Relaxed structures: ZrTaAlC

The amount of Hf in ZrTaAlC was varied, by putting it in place of one Zr atom in cells of 32 and 16 atoms. In each cell the atoms and the lattice relaxed.

ZrTaAlC (P-6m2), relaxed in PBEsol (Quantum ESPRESSO):
{"group": "P-6m2", "cell": {"a": 3.159, "c": 14.227}, "sites": [["Al", "1d", "1/3", "2/3", 0.5], ["Al", "1e", "2/3", "1/3", 0], ["C", "2g", 0, 0, 0.2619], ["Ta", "2i", "2/3", "1/3", 0.3454], ["Zr", "2h", "1/3", "2/3", 0.1678]]}

Hf substituting for Zr in ZrTaAlC (P-6m2), 12.5% Hf, relaxed in PBEsol (Quantum ESPRESSO):
{"group": "P3m1", "cell": {"a": 6.311, "c": 14.215}, "sites": [["Al", "1a", 0, 0, 0.5], ["Al", "1c", "2/3", "1/3", 0.0001], ["Al", "3d", 0.1649, 0.3297, 0.9994], ["Al", "3d", 0.5004, 0.0008, 0.5001], ["C", "1b", "1/3", "2/3", 0.2616], ["C", "1b", "1/3", "2/3", 0.7384], ["C", "3d", 0.3316, 0.1658, 0.7391], ["C", "3d", 0.3335, 0.1667, 0.2616], ["Hf", "1a", 0, 0, 0.8309], ["Ta", "1c", "2/3", "1/3", 0.3452], ["Ta", "1c", "2/3", "1/3", 0.6553], ["Ta", "3d", 0.1667, 0.3335, 0.3454], ["Ta", "3d", 0.1668, 0.3336, 0.6546], ["Zr", "1a", 0, 0, 0.1677], ["Zr", "3d", 0, 0.5, 0.1671], ["Zr", "3d", 0.0002, 0.5001, 0.8329]]}

Hf substituting for Zr in ZrTaAlC (P-6m2), 25% Hf, relaxed in PBEsol (Quantum ESPRESSO):
16
Lattice="3.1527 0 0 -1.5764 2.7303 0 0 0 28.4092" pbc="T T T"
Al 1.576 0.91 0.004
Zr 0 1.82 2.394
C 0 0 3.735
Ta 1.576 0.91 4.927
Al 0 1.82 7.125
Ta 1.576 0.91 9.32
C 0 0 10.533
Hf 0 1.82 11.826
Al 1.576 0.91 14.179
Zr 0 1.82 16.555
C 0 0 17.9
Ta 1.576 0.91 19.091
Al 0 1.82 21.289
Ta 1.576 0.91 23.489
C 0 0 24.68
Zr 0 1.82 26.022
